Computed properties of Sb4S3Se2Te (P3m1)

Sb4S3Se2Te was modelled from In4S3Se2Te (Cm; itself made from In2Se3 by substitution) by replacing In by Sb.

VASP relaxed the cell in rev-vdW-DF2, with PBE PAW potentials (S, Se, Sb, Te), a 450 eV cutoff, Gaussian smearing of 0.1 eV. That geometry also served for the hybrid HSE06+D3(BJ) (VASP), r2SCAN+D3(BJ) (VASP) and MVS (VASP).

Computing times, on virtual CPUs of a shared Intel Xeon server
Method | k-points | One run
rev-vdW-DF2 (VASP) | 9×9×2 | 3.1 min on 4 CPUs
r2SCAN+D3(BJ) (VASP) | 9×9×2 | 6 min on 1 CPU
MVS (VASP) | 9×9×2 | 3.9 min on 1 CPU
HSEsol (VASP) | 5×5×1 | 6.1 min on 4 CPUs
HSE06+D3(BJ) (VASP) | 8×8×2 | 7.9 min on 12 CPUs
One run is the wall time to compute the 10-atom cell from scratch, at fixed geometry with those k-points, plus any analysis of its bands, orbitals and charges, which differs between methods. HSE06+D3(BJ) (VASP) takes its exact exchange from every second k-point along each axis.

Spin-orbit coupling is left out of the properties listed below, though the crystal holds Sb and Te. The formation energy's elemental references include the S8 molecule. MVS is the meta-GGA “made very simple”, a forerunner of SCAN.

The crystal is trigonal (P3m1). Its primitive cell in fractional coordinates:
a, b, c = 4.017, 4.017, 19.374 Å; α, β, γ = 90°, 90°, 60°
S 0 0 0.5131
S 0.6667 0.6667 0.6746
S 0.3333 0.3333 0.8201
Se 0 0 0.9899
Se 0.6667 0.6667 0.1701
Sb 0.6667 0.6667 0.4227
Sb 0.3333 0.3333 0.0874
Sb 0.6667 0.6667 0.8908
Sb 0.3333 0.3333 0.6038
Te 0.3333 0.3333 0.3275

Property | Method and value
Band gap (eV) | rev-vdW-DF2 gives 0.35, HSE06+D3(BJ) gives 0.69, r2SCAN+D3(BJ) gives 0.50, MVS gives 0.72
Formation energy (eV/atom) | rev-vdW-DF2 gives −0.277
Volume per atom (Å³) | rev-vdW-DF2 gives 27.07
Harmonic-mean electron mass (m_e) | rev-vdW-DF2 gives 0.200, r2SCAN+D3(BJ) gives 0.216, MVS gives 0.248
Harmonic-mean hole mass (m_e) | rev-vdW-DF2 gives 1.25, r2SCAN+D3(BJ) gives 1.25, MVS gives 2.24

In rev-vdW-DF2 the gap is nearly direct.